Relaxed structures: CsVTe3

In CsVTe3, every Cs atom was replaced by Na, K, Rb or Tl. Each began in the structure of CsVTe3, and the atoms and the lattice relaxed within its symmetry.

CsVTe3 (C2221), relaxed in PBEsol (our DFT code):
{"group": "C222_1", "cell": {"a": 7.761, "b": 13.876, "c": 6.016}, "sites": [["Cs", "4b", 0, 0.1813, 0.75], ["Te", "4b", 0, 0.3456, 0.25], ["Te", "8c", 0.247, 0.4267, 0.7883], ["V", "4a", 0.0528, 0.5, 0.5]]}

CsVTe3 (C2221), relaxed in TM (VASP):
{"group": "C222_1", "cell": {"a": 7.888, "b": 13.845, "c": 6.04}, "sites": [["Cs", "4b", 0, 0.1773, 0.75], ["Te", "4b", 0, 0.3443, 0.25], ["Te", "8c", 0.2432, 0.4258, 0.7856], ["V", "4a", 0.0486, 0.5, 0.5]]}

NaVTe3 (C2221), unstable to distortion according to a learned potential, relaxed in r2SCAN (our DFT code):
{"group": "C222_1", "cell": {"a": 7.368, "b": 13.594, "c": 6.04}, "sites": [["Na", "4b", 0, 0.1336, 0.75], ["Te", "4b", 0, 0.3413, 0.25], ["Te", "8c", 0.2433, 0.0801, 0.2925], ["V", "4a", 0.0595, 0.5, 0.5]]}

NaVTe3 (C2221), unstable to distortion according to a learned potential, relaxed in TM (VASP):
{"group": "C222_1", "cell": {"a": 7.258, "b": 13.123, "c": 5.936}, "sites": [["Na", "4b", 0, 0.1464, 0.75], ["Te", "4b", 0, 0.3352, 0.25], ["Te", "8c", 0.2399, 0.0809, 0.2985], ["V", "4a", 0.0582, 0.5, 0.5]]}

NaVTe3 (C2221), unstable to distortion according to a learned potential, relaxed in HSE06 (our DFT code) (doubtful: it relaxed to a cell whose proportions differ from the given one's by over 8%):
{"group": "C222_1", "cell": {"a": 7.241, "b": 14.047, "c": 6.004}, "sites": [["Na", "4b", 0, 0.1236, 0.75], ["Te", "4b", 0, 0.3474, 0.25], ["Te", "8c", 0.2448, 0.0786, 0.292], ["V", "4a", 0.0591, 0.5, 0.5]]}

KVTe3 (C2221), unstable to distortion according to a learned potential, relaxed in r2SCAN (our DFT code):
{"group": "C222_1", "cell": {"a": 7.661, "b": 13.584, "c": 6.079}, "sites": [["K", "4b", 0, 0.1783, 0.75], ["Te", "4b", 0, 0.3408, 0.25], ["Te", "8c", 0.2484, 0.0762, 0.2874], ["V", "4a", 0.0558, 0.5, 0.5]]}

KVTe3 (C2221), unstable to distortion according to a learned potential, relaxed in HSE06 (our DFT code):
{"group": "C222_1", "cell": {"a": 7.612, "b": 13.779, "c": 6.027}, "sites": [["K", "4b", 0, 0.18, 0.75], ["Te", "4b", 0, 0.3437, 0.25], ["Te", "8c", 0.2497, 0.4259, 0.7876], ["V", "4a", 0.0545, 0.5, 0.5]]}

RbVTe3 (C2221), unstable to distortion according to a learned potential, relaxed in r2SCAN (our DFT code):
{"group": "C222_1", "cell": {"a": 7.828, "b": 13.854, "c": 6.099}, "sites": [["Rb", "4b", 0, 0.1778, 0.75], ["Te", "4b", 0, 0.3441, 0.25], ["Te", "8c", 0.2464, 0.4252, 0.7853], ["V", "4a", 0.0537, 0.5, 0.5]]}

RbVTe3 (C2221), unstable to distortion according to a learned potential, relaxed in TM (VASP):
{"group": "C222_1", "cell": {"a": 7.658, "b": 13.51, "c": 6.016}, "sites": [["Rb", "4b", 0, 0.1784, 0.75], ["Te", "4b", 0, 0.3401, 0.25], ["Te", "8c", 0.2494, 0.0757, 0.2892], ["V", "4a", 0.0518, 0.5, 0.5]]}

RbVTe3 (C2221), unstable to distortion according to a learned potential, relaxed in HSE06 (our DFT code):
{"group": "C222_1", "cell": {"a": 7.804, "b": 14.069, "c": 6.042}, "sites": [["Rb", "4b", 0, 0.1797, 0.75], ["Te", "4b", 0, 0.347, 0.25], ["Te", "8c", 0.2438, 0.4274, 0.7855], ["V", "4a", 0.0517, 0.5, 0.5]]}

TlVTe3 (C2221), unstable to distortion according to a learned potential, relaxed in r2SCAN (our DFT code):
{"group": "C222_1", "cell": {"a": 7.546, "b": 13.365, "c": 6.024}, "sites": [["Te", "4b", 0, 0.3374, 0.25], ["Te", "8c", 0.2455, 0.0782, 0.2872], ["Tl", "4b", 0, 0.1794, 0.75], ["V", "4a", 0.0517, 0.5, 0.5]]}

TlVTe3 (C2221), unstable to distortion according to a learned potential, relaxed in TM (VASP):
{"group": "C222_1", "cell": {"a": 7.402, "b": 12.998, "c": 5.911}, "sites": [["Te", "4b", 0, 0.3327, 0.25], ["Te", "8c", 0.2417, 0.0802, 0.2909], ["Tl", "4b", 0, 0.1746, 0.75], ["V", "4a", 0.0487, 0.5, 0.5]]}

TlVTe3 (C2221), unstable to distortion according to a learned potential, relaxed in HSE06 (our DFT code):
{"group": "C222_1", "cell": {"a": 7.472, "b": 13.423, "c": 5.971}, "sites": [["Te", "4b", 0, 0.339, 0.25], ["Te", "8c", 0.2459, 0.0768, 0.2872], ["Tl", "4b", 0, 0.1834, 0.75], ["V", "4a", 0.0511, 0.5, 0.5]]}

RbVTe3 (C2221), held on the lattice of CsVTe3, relaxed in PBEsol (our DFT code):
{"group": "C222_1", "cell": {"a": 7.762, "b": 13.876, "c": 6.016}, "sites": [["Rb", "4b", 0, 0.1804, 0.75], ["Te", "4b", 0, 0.3451, 0.25], ["Te", "8c", 0.2473, 0.4265, 0.7915], ["V", "4a", 0.0547, 0.5, 0.5]]}

RbVTe3 (C2221), held on the lattice of CsVTe3, relaxed in r2SCAN (our DFT code):
{"group": "C222_1", "cell": {"a": 8.089, "b": 14.26, "c": 6.119}, "sites": [["Rb", "4b", 0, 0.1763, 0.75], ["Te", "4b", 0, 0.3484, 0.25], ["Te", "8c", 0.2388, 0.427, 0.7854], ["V", "4a", 0.0524, 0.5, 0.5]]}

RbVTe3 (C2221), held on the lattice of CsVTe3, relaxed in TM (VASP):
{"group": "C222_1", "cell": {"a": 7.877, "b": 13.86, "c": 6.043}, "sites": [["Rb", "4b", 0, 0.1775, 0.75], ["Te", "4b", 0, 0.344, 0.25], ["Te", "8c", 0.2439, 0.4258, 0.7895], ["V", "4a", 0.0511, 0.5, 0.5]]}

RbVTe3 (C2221), held on the lattice of CsVTe3, relaxed in HSE06 (our DFT code):
{"group": "C222_1", "cell": {"a": 8.089, "b": 14.426, "c": 6.057}, "sites": [["Rb", "4b", 0, 0.1771, 0.75], ["Te", "4b", 0, 0.3506, 0.25], ["Te", "8c", 0.2355, 0.429, 0.7853], ["V", "4a", 0.0496, 0.5, 0.5]]}
